Crystal record: Pd2AsTe (P21/c)

The starting structure is a calculated one from the Alexandria database (agm005765490).

Structure relaxed by r2SCAN in our DFT code. Also run on that structure: the hybrid HSE06 (our DFT code). Relaxed separately: PBEsol (our DFT code) and the machine-learned potential PET-OMat-S.

Computing times, on virtual CPUs of a shared AMD EPYC server
Method | k-points | One run
r2SCAN (our DFT code) | 4×5×6 | 1.8 min on 2 CPUs
r2SCAN (VASP) | 4×5×6 | not given
PBEsol (our DFT code) | 4×5×6 | 2.1 min on 1 CPU
OFR2 (VASP) | 4×5×6 | not given
r2SCAN+D3(BJ) (our DFT code) | 4×5×6 | 78 s on 2 CPUs
HSE06 (our DFT code) | 4×5×6 | 2.2 min on 12 CPUs
HSE12s (our DFT code) | 4×5×6 | 87 s on 12 CPUs
PET-OMat-S | n/a | under 1 s on 1 CPU
One run is the wall time to compute the 16-atom cell from scratch, at fixed geometry with those k-points, plus any analysis of its bands, orbitals and charges, which differs between methods.

HSE06 tends to make a metal's bands too wide and its moments too large, so a GGA is often nearer to measurement. The density of states is a broadened average over interpolated bands, and can be 20% or more from the value at the Fermi level itself.

Monoclinic, P21/c (No. 14), with a = 8.255 Å, b = 6.547 Å, c = 5.883 Å, β = 97.2°
As 4e (0.106, 0.077, 0.320)
Pd 4e (0.107, 0.796, 0.010), 4e (0.318, 0.219, 0.070)
Te 4e (0.634, 0.081, 0.224)

Formation energy (eV/atom): r2SCAN gives −0.338, PBEsol gives −0.356, PET-OMat-S gives −0.347
Volume per atom (Å³): r2SCAN gives 19.72, PBEsol gives 18.99, PET-OMat-S gives 19.91
Bulk modulus (GPa): PBEsol gives 102, PET-OMat-S gives 85
Density of states within 0.4 eV of E_F (states/eV per atom): r2SCAN gives 0.46, HSE06 gives 0.38, PBEsol gives 0.47
Shear modulus (GPa): PBEsol gives 28, PET-OMat-S gives 25
Debye temperature from elasticity (K): PBEsol gives 222, PET-OMat-S gives 209
Highest phonon at Γ (cm⁻¹): PBEsol gives 203, PET-OMat-S gives 187

It has no band gap in r2SCAN. It has none in HSE06 or HSE12s either.

At 0 K, PBEsol finds no imaginary vibration at the zone centre.